Relaxed structures: AlTaO4

The crystal structure of AlTaO4 at 3 GPa was changed from P-4m2 to P2/c or C2/c. The composition was held, and the atoms and the lattice relaxed at 3 GPa within each structure's symmetry.

AlTaO4 (P2/c), at 3 GPa, relaxed in PBEsol (VASP):
{"group": "P2/c", "cell": {"a": 4.514, "b": 5.425, "c": 4.867, "beta": 91.64}, "sites": [["Al", "2e", 0, 0.1542, 0.25], ["O", "4g", 0.2235, 0.1093, 0.9291], ["O", "4g", 0.2654, 0.3832, 0.4113], ["Ta", "2f", 0.5, 0.3162, 0.75]]}

AlTaO4 (C2/c), at 3 GPa, relaxed in PBEsol (VASP):
{"group": "C2/c", "cell": {"a": 6.292, "b": 9.949, "c": 4.694, "beta": 130.63}, "sites": [["Al", "4e", 0, 0.4084, 0.75], ["O", "8f", 0.1629, 0.2931, 0.6442], ["O", "8f", 0.2362, 0.037, 0.7595], ["Ta", "4e", 0, 0.1329, 0.25]]}
